Relaxed structures: Cu3N

In Cu3N, one Cu atom in 24 was replaced by Be or Ca. All runs used one cell of 32 atoms, in which the atoms and the lattice relaxed.

Cu3N (Pm-3m), relaxed in SG4 (VASP):
{"group": "Pm-3m", "cell": {"a": 3.772}, "sites": [["Cu", "3c", 0, 0.5, 0.5], ["N", "1b", 0.5, 0.5, 0.5]]}

Be substituting for Cu in Cu3N (Pm-3m), 1 in 24, relaxed in r2SCAN (our DFT code):
{"group": "P4/mmm", "cell": {"a": 7.571, "c": 7.454}, "sites": [["Be", "1a", 0, 0, 0], ["Cu", "1b", 0, 0, 0.5], ["Cu", "1c", 0.5, 0.5, 0], ["Cu", "1d", 0.5, 0.5, 0.5], ["Cu", "2e", 0, 0.5, 0.5], ["Cu", "2f", 0, 0.5, 0], ["Cu", "8s", 0, 0.2497, 0.2486], ["Cu", "8t", 0.2502, 0.5, 0.2501], ["N", "2g", 0, 0, 0.2184], ["N", "2h", 0.5, 0.5, 0.25], ["N", "4i", 0, 0.5, 0.2504]]}

Be substituting for Cu in Cu3N (Pm-3m), 1 in 24, relaxed in PBEsol (our DFT code):
{"group": "P4/mmm", "cell": {"a": 7.529, "c": 7.414}, "sites": [["Be", "1a", 0, 0, 0], ["Cu", "1b", 0, 0, 0.5], ["Cu", "1c", 0.5, 0.5, 0], ["Cu", "1d", 0.5, 0.5, 0.5], ["Cu", "2e", 0, 0.5, 0.5], ["Cu", "2f", 0, 0.5, 0], ["Cu", "8s", 0, 0.2496, 0.2486], ["Cu", "8t", 0.2502, 0.5, 0.2499], ["N", "2g", 0, 0, 0.2215], ["N", "2h", 0.5, 0.5, 0.25], ["N", "4i", 0, 0.5, 0.2504]]}

Be substituting for Cu in Cu3N (Pm-3m), 1 in 24, relaxed in SG4 (VASP):
{"group": "P4/mmm", "cell": {"a": 7.542, "c": 7.422}, "sites": [["Be", "1a", 0, 0, 0], ["Cu", "1b", 0, 0, 0.5], ["Cu", "1c", 0.5, 0.5, 0], ["Cu", "1d", 0.5, 0.5, 0.5], ["Cu", "2e", 0, 0.5, 0.5], ["Cu", "2f", 0, 0.5, 0], ["Cu", "8s", 0, 0.2496, 0.2475], ["Cu", "8t", 0.2502, 0.5, 0.2501], ["N", "2g", 0, 0, 0.2214], ["N", "2h", 0.5, 0.5, 0.25], ["N", "4i", 0, 0.5, 0.2504]]}

Ca substituting for Cu in Cu3N (Pm-3m), 1 in 24, relaxed in r2SCAN (our DFT code):
32
Lattice="7.6321 0 0 0 7.5421 -0.1776 0 -0.1775 7.5519" pbc="T T T"
Cu 1.845 1.84 0.042
Cu 5.761 1.84 0.042
Cu 2.221 3.814 1.599
Cu 5.385 3.814 1.599
N 1.892 5.693 1.661
N 5.714 5.693 1.661
Cu 7.619 5.654 1.655
Cu 3.803 5.826 1.67
Cu 3.803 1.816 1.772
Cu 1.844 0.04 1.853
Cu 5.762 0.04 1.853
N 1.921 1.927 1.935
N 5.685 1.927 1.935
Ca 7.619 2.77 2.936
Cu 1.867 5.526 3.544
Cu 5.739 5.526 3.544
Cu 2.382 1.593 3.822
Cu 5.224 1.593 3.822
N 1.899 5.434 5.434
Cu 3.803 5.425 5.424
N 5.707 5.434 5.434
Cu 7.619 5.387 5.393
Cu 1.873 3.546 5.536
Cu 5.733 3.546 5.536
Cu 1.875 7.326 5.467
Cu 5.731 7.326 5.467
Cu 7.619 1.644 5.75
N 1.888 1.668 5.696
N 5.718 1.668 5.696
Cu 3.803 1.674 5.901
Cu 1.878 5.488 7.326
Cu 5.728 5.488 7.326

Ca substituting for Cu in Cu3N (Pm-3m), 1 in 24, relaxed in PBEsol (our DFT code):
32
Lattice="7.5783 0 0 0 7.4989 -0.1797 0 -0.1797 7.5023" pbc="T T T"
Cu 1.82 1.827 0.042
Cu 5.733 1.827 0.042
Cu 2.258 3.786 1.583
Cu 5.294 3.786 1.583
Cu 7.565 5.634 1.638
Cu 3.776 1.766 1.738
N 1.878 5.653 1.652
N 5.675 5.653 1.652
Cu 3.776 5.823 1.661
Cu 1.823 0.037 1.839
Cu 5.73 0.037 1.839
N 1.896 1.918 1.926
N 5.656 1.918 1.926
Ca 7.565 2.809 2.91
Cu 1.857 5.487 3.521
Cu 5.695 5.487 3.521
Cu 2.358 1.582 3.792
Cu 5.195 1.582 3.792
N 1.887 5.399 5.4
Cu 3.776 5.393 5.391
N 5.666 5.399 5.4
Cu 7.565 5.356 5.36
Cu 1.866 7.28 5.431
Cu 5.687 7.28 5.431
Cu 1.865 3.521 5.496
Cu 5.688 3.521 5.496
Cu 7.565 1.629 5.699
N 1.875 1.655 5.654
N 5.678 1.655 5.654
Cu 3.776 1.659 5.873
Cu 1.865 5.447 7.28
Cu 5.687 5.447 7.28
